Relaxed structures: Cd18Se6Te11S

A second S atom was put on Te sites at different distances from the first, in S-doped Cd3SeTe2. All runs used one cell of 36 atoms, in which the atoms and the lattice relaxed.

Cd18Se6Te11S (P31m), relaxed in HSE06:
{"group": "P31m", "cell": {"a": 7.82, "c": 22.142}, "sites": [["Cd", "1a", 0, 0, 0.1586], ["Cd", "1a", 0, 0, 0.497], ["Cd", "1a", 0, 0, 0.8344], ["Cd", "2b", "1/3", "2/3", 0.1648], ["Cd", "2b", "1/3", "2/3", 0.5046], ["Cd", "2b", "1/3", "2/3", 0.8311], ["Cd", "3c", 0, 0.3078, 0.3382], ["Cd", "3c", 0, 0.33, 0.6572], ["Cd", "3c", 0, 0.3364, 0.0076], ["S", "1a", 0, 0, 0.3793], ["Se", "1a", 0, 0, 0.0394], ["Se", "2b", "1/3", "2/3", 0.044], ["Se", "3c", 0, 0.3293, 0.5369], ["Te", "1a", 0, 0, 0.7062], ["Te", "2b", "1/3", "2/3", 0.377], ["Te", "2b", "1/3", "2/3", 0.7031], ["Te", "3c", 0, 0.3281, 0.2097], ["Te", "3c", 0, 0.3354, 0.879]]}

Cd18Se6Te11S (P31m), relaxed in PBEsol:
{"group": "P31m", "cell": {"a": 7.733, "c": 21.905}, "sites": [["Cd", "1a", 0, 0, 0.1579], ["Cd", "1a", 0, 0, 0.4971], ["Cd", "1a", 0, 0, 0.8348], ["Cd", "2b", "1/3", "2/3", 0.1651], ["Cd", "2b", "1/3", "2/3", 0.5047], ["Cd", "2b", "1/3", "2/3", 0.8306], ["Cd", "3c", 0, 0.3072, 0.3382], ["Cd", "3c", 0, 0.3294, 0.657], ["Cd", "3c", 0, 0.337, 0.0078], ["S", "1a", 0, 0, 0.3796], ["Se", "1a", 0, 0, 0.0387], ["Se", "2b", "1/3", "2/3", 0.0443], ["Se", "3c", 0, 0.3291, 0.5367], ["Te", "1a", 0, 0, 0.7067], ["Te", "2b", "1/3", "2/3", 0.3769], ["Te", "2b", "1/3", "2/3", 0.7029], ["Te", "3c", 0, 0.3275, 0.2099], ["Te", "3c", 0, 0.3361, 0.8792]]}

Cd18Se6Te11S (P31m), relaxed in r2SCAN:
{"group": "P31m", "cell": {"a": 7.81, "c": 22.118}, "sites": [["Cd", "1a", 0, 0, 0.158], ["Cd", "1a", 0, 0, 0.4971], ["Cd", "1a", 0, 0, 0.8347], ["Cd", "2b", "1/3", "2/3", 0.1649], ["Cd", "2b", "1/3", "2/3", 0.5047], ["Cd", "2b", "1/3", "2/3", 0.8308], ["Cd", "3c", 0, 0.3074, 0.3382], ["Cd", "3c", 0, 0.3295, 0.6569], ["Cd", "3c", 0, 0.3368, 0.0078], ["S", "1a", 0, 0, 0.3796], ["Se", "1a", 0, 0, 0.0389], ["Se", "2b", "1/3", "2/3", 0.0442], ["Se", "3c", 0, 0.3291, 0.5368], ["Te", "1a", 0, 0, 0.7065], ["Te", "2b", "1/3", "2/3", 0.3771], ["Te", "2b", "1/3", "2/3", 0.7029], ["Te", "3c", 0, 0.3277, 0.2098], ["Te", "3c", 0, 0.3359, 0.8792]]}

Cd9Se3Te5S (P31m), close pair, relaxed in HSE06:
{"group": "P31m", "cell": {"a": 7.773, "c": 22.009}, "sites": [["Cd", "1a", 0, 0, 0.1697], ["Cd", "1a", 0, 0, 0.5025], ["Cd", "1a", 0, 0, 0.8288], ["Cd", "2b", "1/3", "2/3", 0.1631], ["Cd", "2b", "1/3", "2/3", 0.4952], ["Cd", "2b", "1/3", "2/3", 0.8323], ["Cd", "3c", 0, 0.3301, 0.0086], ["Cd", "3c", 0, 0.3369, 0.6544], ["Cd", "3c", 0, 0.3596, 0.3428], ["S", "2b", "1/3", "2/3", 0.3781], ["Se", "1a", 0, 0, 0.0476], ["Se", "2b", "1/3", "2/3", 0.0428], ["Se", "3c", 0, 0.3374, 0.5335], ["Te", "1a", 0, 0, 0.3752], ["Te", "1a", 0, 0, 0.7003], ["Te", "2b", "1/3", "2/3", 0.7036], ["Te", "3c", 0, 0.331, 0.8792], ["Te", "3c", 0, 0.3388, 0.2134]]}

Cd9Se3Te5S (P31m), close pair, relaxed in PBEsol:
{"group": "P31m", "cell": {"a": 7.687, "c": 21.774}, "sites": [["Cd", "1a", 0, 0, 0.1706], ["Cd", "1a", 0, 0, 0.5025], ["Cd", "1a", 0, 0, 0.8279], ["Cd", "2b", "1/3", "2/3", 0.1627], ["Cd", "2b", "1/3", "2/3", 0.4952], ["Cd", "2b", "1/3", "2/3", 0.8326], ["Cd", "3c", 0, 0.3293, 0.0087], ["Cd", "3c", 0, 0.3376, 0.6542], ["Cd", "3c", 0, 0.3602, 0.343], ["S", "2b", "1/3", "2/3", 0.378], ["Se", "1a", 0, 0, 0.0483], ["Se", "2b", "1/3", "2/3", 0.0424], ["Se", "3c", 0, 0.3375, 0.5332], ["Te", "1a", 0, 0, 0.3748], ["Te", "1a", 0, 0, 0.6997], ["Te", "2b", "1/3", "2/3", 0.7039], ["Te", "3c", 0, 0.3302, 0.8794], ["Te", "3c", 0, 0.3396, 0.2137]]}

Cd9Se3Te5S (P31m), close pair, relaxed in r2SCAN:
{"group": "P31m", "cell": {"a": 7.765, "c": 21.983}, "sites": [["Cd", "1a", 0, 0, 0.1701], ["Cd", "1a", 0, 0, 0.5026], ["Cd", "1a", 0, 0, 0.8282], ["Cd", "2b", "1/3", "2/3", 0.1629], ["Cd", "2b", "1/3", "2/3", 0.4952], ["Cd", "2b", "1/3", "2/3", 0.8325], ["Cd", "3c", 0, 0.3297, 0.0088], ["Cd", "3c", 0, 0.3375, 0.6541], ["Cd", "3c", 0, 0.3601, 0.343], ["S", "2b", "1/3", "2/3", 0.3781], ["Se", "1a", 0, 0, 0.048], ["Se", "2b", "1/3", "2/3", 0.0426], ["Se", "3c", 0, 0.3377, 0.5332], ["Te", "1a", 0, 0, 0.3751], ["Te", "1a", 0, 0, 0.6997], ["Te", "2b", "1/3", "2/3", 0.7037], ["Te", "3c", 0, 0.3304, 0.8794], ["Te", "3c", 0, 0.3392, 0.2136]]}

Cd9Se3Te5S (P31m), middle pair, relaxed in HSE06:
{"group": "P31m", "cell": {"a": 7.773, "c": 21.999}, "sites": [["Cd", "1a", 0, 0, 0.1595], ["Cd", "1a", 0, 0, 0.4967], ["Cd", "1a", 0, 0, 0.8213], ["Cd", "2b", "1/3", "2/3", 0.1628], ["Cd", "2b", "1/3", "2/3", 0.5093], ["Cd", "2b", "1/3", "2/3", 0.8304], ["Cd", "3c", 0, 0.3075, 0.662], ["Cd", "3c", 0, 0.3102, 0.3391], ["Cd", "3c", 0, 0.3335, 0.0048], ["S", "1a", 0, 0, 0.3792], ["S", "1a", 0, 0, 0.7041], ["Se", "1a", 0, 0, 0.0396], ["Se", "2b", "1/3", "2/3", 0.0413], ["Se", "3c", 0, 0.325, 0.5408], ["Te", "2b", "1/3", "2/3", 0.3805], ["Te", "2b", "1/3", "2/3", 0.7022], ["Te", "3c", 0, 0.3281, 0.8755], ["Te", "3c", 0, 0.3301, 0.21]]}

Cd9Se3Te5S (P31m), middle pair, relaxed in PBEsol:
{"group": "P31m", "cell": {"a": 7.687, "c": 21.77}, "sites": [["Cd", "1a", 0, 0, 0.1593], ["Cd", "1a", 0, 0, 0.4964], ["Cd", "1a", 0, 0, 0.8213], ["Cd", "2b", "1/3", "2/3", 0.1628], ["Cd", "2b", "1/3", "2/3", 0.5096], ["Cd", "2b", "1/3", "2/3", 0.8301], ["Cd", "3c", 0, 0.3069, 0.662], ["Cd", "3c", 0, 0.31, 0.3391], ["Cd", "3c", 0, 0.3338, 0.0049], ["S", "1a", 0, 0, 0.3792], ["S", "1a", 0, 0, 0.7044], ["Se", "1a", 0, 0, 0.0393], ["Se", "2b", "1/3", "2/3", 0.0413], ["Se", "3c", 0, 0.3248, 0.5408], ["Te", "2b", "1/3", "2/3", 0.3806], ["Te", "2b", "1/3", "2/3", 0.7019], ["Te", "3c", 0, 0.3281, 0.8756], ["Te", "3c", 0, 0.3299, 0.2101]]}

Cd9Se3Te5S (P31m), middle pair, relaxed in r2SCAN:
{"group": "P31m", "cell": {"a": 7.764, "c": 21.979}, "sites": [["Cd", "1a", 0, 0, 0.1593], ["Cd", "1a", 0, 0, 0.4965], ["Cd", "1a", 0, 0, 0.8213], ["Cd", "2b", "1/3", "2/3", 0.1627], ["Cd", "2b", "1/3", "2/3", 0.5097], ["Cd", "2b", "1/3", "2/3", 0.8302], ["Cd", "3c", 0, 0.307, 0.6619], ["Cd", "3c", 0, 0.3101, 0.3391], ["Cd", "3c", 0, 0.3336, 0.005], ["S", "1a", 0, 0, 0.3792], ["S", "1a", 0, 0, 0.7043], ["Se", "1a", 0, 0, 0.0395], ["Se", "2b", "1/3", "2/3", 0.0413], ["Se", "3c", 0, 0.3246, 0.5407], ["Te", "2b", "1/3", "2/3", 0.3807], ["Te", "2b", "1/3", "2/3", 0.7019], ["Te", "3c", 0, 0.3282, 0.8756], ["Te", "3c", 0, 0.3301, 0.21]]}

Cd9Se3Te5S (P3), far pair, relaxed in HSE06:
{"group": "P3", "cell": {"a": 7.772, "c": 21.999}, "sites": [["Cd", "1a", 0, 0, 0.1659], ["Cd", "1a", 0, 0, 0.5039], ["Cd", "1a", 0, 0, 0.8188], ["Cd", "1b", "1/3", "2/3", 0.1629], ["Cd", "1b", "1/3", "2/3", 0.5093], ["Cd", "1b", "1/3", "2/3", 0.8304], ["Cd", "1c", "2/3", "1/3", 0.1566], ["Cd", "1c", "2/3", "1/3", 0.5012], ["Cd", "1c", "2/3", "1/3", 0.8336], ["Cd", "3d", 0.003, 0.3305, 0.0049], ["Cd", "3d", 0.3131, 0.0033, 0.662], ["Cd", "3d", 0.3615, 0.0253, 0.3391], ["S", "1a", 0, 0, 0.7018], ["S", "1c", "2/3", "1/3", 0.3823], ["Se", "1a", 0, 0, 0.0442], ["Se", "1b", "1/3", "2/3", 0.0414], ["Se", "1c", "2/3", "1/3", 0.0368], ["Se", "3d", 0.3334, 0.0042, 0.5408], ["Te", "1a", 0, 0, 0.3764], ["Te", "1b", "1/3", "2/3", 0.3805], ["Te", "1b", "1/3", "2/3", 0.7021], ["Te", "1c", "2/3", "1/3", 0.7051], ["Te", "3d", 0.002, 0.3262, 0.8755], ["Te", "3d", 0.3405, 0.0052, 0.2099]]}

Cd9Se3Te5S (P3), far pair, relaxed in PBEsol:
{"group": "P3", "cell": {"a": 7.685, "c": 21.768}, "sites": [["Cd", "1a", 0, 0, 0.1667], ["Cd", "1a", 0, 0, 0.5035], ["Cd", "1a", 0, 0, 0.818], ["Cd", "1b", "1/3", "2/3", 0.1629], ["Cd", "1b", "1/3", "2/3", 0.5097], ["Cd", "1b", "1/3", "2/3", 0.83], ["Cd", "1c", "2/3", "1/3", 0.1555], ["Cd", "1c", "2/3", "1/3", 0.5014], ["Cd", "1c", "2/3", "1/3", 0.8342], ["Cd", "3d", 0.0038, 0.3301, 0.005], ["Cd", "3d", 0.3133, 0.0039, 0.662], ["Cd", "3d", 0.3626, 0.0258, 0.3392], ["S", "1a", 0, 0, 0.7015], ["S", "1c", "2/3", "1/3", 0.3828], ["Se", "1a", 0, 0, 0.0449], ["Se", "1b", "1/3", "2/3", 0.0414], ["Se", "1c", "2/3", "1/3", 0.0357], ["Se", "3d", 0.3333, 0.0043, 0.5407], ["Te", "1a", 0, 0, 0.3758], ["Te", "1b", "1/3", "2/3", 0.3807], ["Te", "1b", "1/3", "2/3", 0.7018], ["Te", "1c", "2/3", "1/3", 0.7056], ["Te", "3d", 0.0026, 0.3256, 0.8757], ["Te", "3d", 0.3419, 0.0061, 0.2101]]}

Cd9Se3Te5S (P3), far pair, relaxed in r2SCAN:
{"group": "P3", "cell": {"a": 7.763, "c": 21.977}, "sites": [["Cd", "1a", 0, 0, 0.1662], ["Cd", "1a", 0, 0, 0.5039], ["Cd", "1a", 0, 0, 0.8184], ["Cd", "1b", "1/3", "2/3", 0.1627], ["Cd", "1b", "1/3", "2/3", 0.5098], ["Cd", "1b", "1/3", "2/3", 0.8301], ["Cd", "1c", "2/3", "1/3", 0.156], ["Cd", "1c", "2/3", "1/3", 0.5013], ["Cd", "1c", "2/3", "1/3", 0.8339], ["Cd", "3d", 0.0034, 0.3303, 0.0051], ["Cd", "3d", 0.3131, 0.0038, 0.6619], ["Cd", "3d", 0.3621, 0.0256, 0.3392], ["S", "1a", 0, 0, 0.7016], ["S", "1c", "2/3", "1/3", 0.3826], ["Se", "1a", 0, 0, 0.0445], ["Se", "1b", "1/3", "2/3", 0.0413], ["Se", "1c", "2/3", "1/3", 0.0362], ["Se", "3d", 0.3335, 0.0045, 0.5407], ["Te", "1a", 0, 0, 0.3763], ["Te", "1b", "1/3", "2/3", 0.3808], ["Te", "1b", "1/3", "2/3", 0.7017], ["Te", "1c", "2/3", "1/3", 0.7053], ["Te", "3d", 0.0024, 0.326, 0.8757], ["Te", "3d", 0.3412, 0.0056, 0.21]]}
